Computed properties of Mg3BeC4N8 (I222)

Mg3BeC4N8 was built from BeCN2 (I-4m2) by replacing 75% of the Be by Mg in an ordered pattern.

Method
Structure relaxed by PBEsol in the program VASP. Also run on that structure: the hybrid HSE06 (VASP). Relaxed separately: the machine-learned potential PET-OMat-S and r2SCAN (VASP).

Computing times, on virtual CPUs of a shared AMD EPYC server
Method | k-points | One run
PBEsol (VASP) | 6×6×6 | 4.8 min on 1 CPU
r2SCAN (VASP) | 6×6×6 | 3.6 min on 4 CPUs
HSE06 (VASP) | 4×4×4 | 12 min on 16 CPUs
HSE06+BSE (VASP) | 6×6×6 | 2.6 h on 16 CPUs
PET-OMat-S | n/a | under 1 s on 1 CPU
One run is the wall time to compute the 16-atom cell from scratch, at fixed geometry with those k-points, plus any analysis of its bands, orbitals and charges, which differs between methods. The time of a method with +BSE in its name includes its semilocal bands and screening, but not the run whose gap it borrows.

The formation energy's elemental references include diamond-cubic C.

Structure
{"space_group": "I222 (No. 23)", "abc_angstrom": [4.656, 9.193, 9.461], "angles": [90, 90, 90], "sites": [["Mg", "4i", 0, 0, 0.2672], ["Mg", "2b", 0.5, 0, 0], ["Be", "2d", 0, 0.5, 0], ["C", "8k", 0.2754, 0.242, 0.3836], ["N", "8k", 0.2861, 0.1087, 0.3947], ["N", "8k", 0.2589, 0.3747, 0.3704]]}

Mg has 4 N at 2.06 to 2.07 Å; Be has 4 N at 1.73 Å.

Properties
Band gap (eV): PBEsol gives 3.72, HSE06 gives 5.09, r2SCAN gives 4.25
Formation energy (eV/atom): PBEsol gives −0.578, PET-OMat-S gives −0.614, r2SCAN gives −0.687
Volume per atom (Å³): PBEsol gives 12.65, PET-OMat-S gives 12.96, r2SCAN gives 12.61
Bulk modulus (GPa): PET-OMat-S gives 78
Harmonic-mean electron mass (m_e): PBEsol gives 0.649, r2SCAN gives 0.633

In PBEsol the gap is indirect; the valence edge is mainly N p; the conduction edge is mainly N s. Excitons were added by the Bethe-Salpeter equation (HSE06+BSE, in VASP), on PBEsol bands moved rigidly to the gap of HSE06. A supercell's folded zone can make an indirect gap and its exciton count as direct. In tests, such excitons' binding energies lay up to 35% above those of published calculations. The ions are held still. In a polar crystal their screening weakens the real binding, at times severalfold if it is well under 1 eV. The equation's k-mesh and limited bands can put its refractive index 5% off, or 10% near the absorption edge. HSE06's gap is often 1 to 3 eV too narrow in a wide-gap crystal, and about 1 eV in a thin film, which puts the excitons too low by as much, and an index up to 15% too high. In HSE06+BSE, the lowest direct exciton's binding energy is 1.27 eV and the mean refractive index at 589 nm is 1.82. The binding energy counts from the smallest direct gap, and that exciton is dark or weak.

Stability
At 0 K, PET-OMat-S finds no imaginary vibration in a supercell of 32 atoms. Its PBEsol energy of mixing from BeCN2 and MgCN2 in the I-4m2 structure is −3 meV/atom.